Relaxed structures: In4Ga2AlP7

A uniaxial stress strained In4Ga2AlP7 along [1-100]. Positive strain is tensile. Indices refer to the conventional cell of the ordered crystal (R3m). The atoms and the rest of the lattice relaxed, so that the only stress is the imposed one.

In4Ga2AlP7 (R3m), relaxed in PBEsol (VASP):
{"group": "R3m", "cell": {"a": 4.025, "c": 69.214}, "sites": [["Al", "3a", 0, 0, 0.8563], ["Ga", "3a", 0, 0, 0.0008], ["Ga", "3a", 0, 0, 0.4286], ["In", "3a", 0, 0, 0.1426], ["In", "3a", 0, 0, 0.2871], ["In", "3a", 0, 0, 0.5704], ["In", "3a", 0, 0, 0.7148], ["P", "3a", 0, 0, 0.0348], ["P", "3a", 0, 0, 0.1794], ["P", "3a", 0, 0, 0.3238], ["P", "3a", 0, 0, 0.4625], ["P", "3a", 0, 0, 0.6069], ["P", "3a", 0, 0, 0.7516], ["P", "3a", 0, 0, 0.8903]]}

In4Ga2AlP7 (R3m), -0.5% uniaxial strain along [1-100], relaxed in r2SCAN (VASP):
{"group": "Cm", "cell": {"a": 6.958, "b": 4.045, "c": 23.3, "beta": 95.84}, "sites": [["Al", "2a", 0.3564, 0.5, 0.569], ["Ga", "2a", 0.0012, 0, 0.0027], ["Ga", "2a", 0.4276, 0, 0.2861], ["In", "2a", 0.0702, 0.5, 0.7111], ["In", "2a", 0.142, 0, 0.428], ["In", "2a", 0.2145, 0.5, 0.1445], ["In", "2a", 0.2871, 0, 0.8611], ["P", "2a", 0.0351, 0, 0.1042], ["P", "2a", 0.1075, 0.5, 0.8206], ["P", "2a", 0.1799, 0, 0.5384], ["P", "2a", 0.2509, 0.5, 0.2547], ["P", "2a", 0.3244, 0, 0.9714], ["P", "2a", 0.3907, 0.5, 0.6706], ["P", "2a", 0.4625, 0, 0.3876]]}

In4Ga2AlP7 (R3m), -0.5% uniaxial strain along [1-100], relaxed in PBEsol (VASP):
{"group": "Cm", "cell": {"a": 6.936, "b": 4.032, "c": 23.213, "beta": 95.85}, "sites": [["Al", "2a", 0.3561, 0.5, 0.5688], ["Ga", "2a", 0.0007, 0, 0.0025], ["Ga", "2a", 0.4286, 0, 0.2858], ["In", "2a", 0.0699, 0.5, 0.7113], ["In", "2a", 0.1423, 0, 0.4279], ["In", "2a", 0.2145, 0.5, 0.1446], ["In", "2a", 0.2867, 0, 0.8613], ["P", "2a", 0.035, 0, 0.1043], ["P", "2a", 0.1072, 0.5, 0.8207], ["P", "2a", 0.1797, 0, 0.5383], ["P", "2a", 0.2519, 0.5, 0.2547], ["P", "2a", 0.324, 0, 0.9715], ["P", "2a", 0.3904, 0.5, 0.6708], ["P", "2a", 0.4628, 0, 0.3875]]}

In4Ga2AlP7 (R3m), +0.5% uniaxial strain along [1-100], relaxed in r2SCAN (VASP):
{"group": "Cm", "cell": {"a": 7.028, "b": 4.031, "c": 23.251, "beta": 95.66}, "sites": [["Al", "2a", 0.1435, 0, 0.431], ["Ga", "2a", 0.071, 0.5, 0.714], ["Ga", "2a", 0.4995, 0.5, 0.9974], ["In", "2a", 0.2128, 0.5, 0.1391], ["In", "2a", 0.285, 0, 0.8557], ["In", "2a", 0.3568, 0.5, 0.5721], ["In", "2a", 0.4292, 0, 0.289], ["P", "2a", 0.0375, 0.5, 0.6122], ["P", "2a", 0.1099, 0, 0.3293], ["P", "2a", 0.1767, 0.5, 0.0286], ["P", "2a", 0.2484, 0, 0.7452], ["P", "2a", 0.3206, 0.5, 0.4614], ["P", "2a", 0.3935, 0, 0.1793], ["P", "2a", 0.4656, 0.5, 0.8956]]}

In4Ga2AlP7 (R3m), +0.5% uniaxial strain along [1-100], relaxed in PBEsol (VASP):
{"group": "Cm", "cell": {"a": 7.006, "b": 4.018, "c": 23.163, "beta": 95.66}, "sites": [["Al", "2a", 0.1437, 0, 0.4312], ["Ga", "2a", 0.0713, 0.5, 0.7143], ["Ga", "2a", 0.4991, 0.5, 0.9976], ["In", "2a", 0.2126, 0.5, 0.1389], ["In", "2a", 0.2849, 0, 0.8556], ["In", "2a", 0.357, 0.5, 0.5722], ["In", "2a", 0.4292, 0, 0.2888], ["P", "2a", 0.0377, 0.5, 0.6123], ["P", "2a", 0.1099, 0, 0.3291], ["P", "2a", 0.1764, 0.5, 0.0285], ["P", "2a", 0.2486, 0, 0.7452], ["P", "2a", 0.3209, 0.5, 0.4616], ["P", "2a", 0.3933, 0, 0.1792], ["P", "2a", 0.4655, 0.5, 0.8956]]}

In4Ga2AlP7 (R3m), +1% uniaxial strain along [1-100], relaxed in r2SCAN (VASP):
{"group": "Cm", "cell": {"a": 7.063, "b": 4.025, "c": 23.226, "beta": 95.58}, "sites": [["Al", "2a", 0.1435, 0, 0.431], ["Ga", "2a", 0.0708, 0.5, 0.714], ["Ga", "2a", 0.4994, 0.5, 0.9975], ["In", "2a", 0.2126, 0.5, 0.1392], ["In", "2a", 0.2847, 0, 0.8557], ["In", "2a", 0.3564, 0.5, 0.5722], ["In", "2a", 0.4288, 0, 0.2891], ["P", "2a", 0.0376, 0.5, 0.6121], ["P", "2a", 0.1101, 0, 0.3292], ["P", "2a", 0.1769, 0.5, 0.0286], ["P", "2a", 0.2484, 0, 0.7452], ["P", "2a", 0.3209, 0.5, 0.4614], ["P", "2a", 0.3938, 0, 0.1792], ["P", "2a", 0.466, 0.5, 0.8956]]}

In4Ga2AlP7 (R3m), +1% uniaxial strain along [1-100], relaxed in PBEsol (VASP):
{"group": "Cm", "cell": {"a": 7.041, "b": 4.012, "c": 23.137, "beta": 95.57}, "sites": [["Al", "2a", 0.1436, 0, 0.4313], ["Ga", "2a", 0.0713, 0.5, 0.7143], ["Ga", "2a", 0.499, 0.5, 0.9976], ["In", "2a", 0.2122, 0.5, 0.139], ["In", "2a", 0.2845, 0, 0.8557], ["In", "2a", 0.3567, 0.5, 0.5723], ["In", "2a", 0.4288, 0, 0.2889], ["P", "2a", 0.038, 0.5, 0.6122], ["P", "2a", 0.1101, 0, 0.329], ["P", "2a", 0.1765, 0.5, 0.0285], ["P", "2a", 0.2488, 0, 0.7451], ["P", "2a", 0.3212, 0.5, 0.4615], ["P", "2a", 0.3935, 0, 0.1791], ["P", "2a", 0.4657, 0.5, 0.8955]]}

In4Ga2AlP7 (R3m), +1% uniaxial strain along [1-100], other dimensions held, relaxed in r2SCAN (VASP):
{"group": "Cm", "cell": {"a": 7.063, "b": 4.037, "c": 23.276, "beta": 95.81}, "sites": [["Al", "2a", 0.3565, 0.5, 0.569], ["Ga", "2a", 0.0006, 0, 0.0026], ["Ga", "2a", 0.4292, 0, 0.286], ["In", "2a", 0.0712, 0.5, 0.7109], ["In", "2a", 0.1437, 0, 0.4278], ["In", "2a", 0.2153, 0.5, 0.1442], ["In", "2a", 0.2873, 0, 0.8608], ["P", "2a", 0.0341, 0, 0.1044], ["P", "2a", 0.1061, 0.5, 0.8208], ["P", "2a", 0.179, 0, 0.5386], ["P", "2a", 0.2516, 0.5, 0.2548], ["P", "2a", 0.3231, 0, 0.9714], ["P", "2a", 0.39, 0.5, 0.6708], ["P", "2a", 0.4625, 0, 0.3879]]}

In4Ga2AlP7 (R3m), +1% uniaxial strain along [1-100], other dimensions held, relaxed in PBEsol (VASP):
{"group": "Cm", "cell": {"a": 7.041, "b": 4.025, "c": 23.19, "beta": 95.81}, "sites": [["Al", "2a", 0.3564, 0.5, 0.5688], ["Ga", "2a", 0.0008, 0, 0.0024], ["Ga", "2a", 0.4287, 0, 0.2858], ["In", "2a", 0.0713, 0.5, 0.7111], ["In", "2a", 0.1434, 0, 0.4277], ["In", "2a", 0.2155, 0.5, 0.1443], ["In", "2a", 0.2876, 0, 0.861], ["P", "2a", 0.0344, 0, 0.1045], ["P", "2a", 0.1063, 0.5, 0.8209], ["P", "2a", 0.1789, 0, 0.5384], ["P", "2a", 0.2511, 0.5, 0.2548], ["P", "2a", 0.3233, 0, 0.9715], ["P", "2a", 0.39, 0.5, 0.671], ["P", "2a", 0.4622, 0, 0.3878]]}
